Computed properties of Li2TiMoO6 (P4/mmm)

This crystal was modelled from Ag2TiMoO6 (P4/mmm; itself made from AgNbO3 by substitution) by replacing Ag by Li.

Structure relaxed by PBE in a DFT program. Relaxed separately: the machine-learned potential CHGNet 0.3.0 and r2SCAN.

Computing times, on virtual CPUs of a shared Intel Xeon (Granite Rapids) server
Method | k-points | One run
PBE | 8×8×4 | 31 s on 1 CPU
r2SCAN | 8×8×4 | 2 min on 1 CPU
CHGNet 0.3.0 | n/a | under 1 s on 1 CPU
One run is the wall time to compute the 10-atom cell from scratch, at fixed geometry with those k-points, plus any analysis of its bands, orbitals and charges, which differs between methods.

A machine-learned potential finds that this structure, once disturbed, distorts and gains at least 100 meV per atom.

Formation energy (eV/atom): PBE gives −2.227, r2SCAN gives −2.412
Volume per atom (Å³): PBE gives 11.48, CHGNet 0.3.0 gives 11.67, r2SCAN gives 11.23
Highest phonon at Γ (cm⁻¹): PBE gives 823, CHGNet 0.3.0 gives 760

It has no band gap in PBE, and the states at the Fermi level are mainly O p.

At 0 K, PBE finds it unstable, with imaginary vibration at the zone centre (down to 317i cm⁻¹).

The crystal is tetragonal (P4/mmm). Its primitive cell in extended XYZ format, in Å:
10
Lattice="3.8517 0 0 0 3.8517 0 0 0 7.7358" pbc="T T T"
O 0 0 1.985
O 1.926 0 0
O 0 1.926 0
O 0 0 5.751
O 1.926 0 3.868
O 0 1.926 3.868
Ti 0 0 0
Mo 0 0 3.868
Li 1.926 1.926 1.281
Li 1.926 1.926 6.455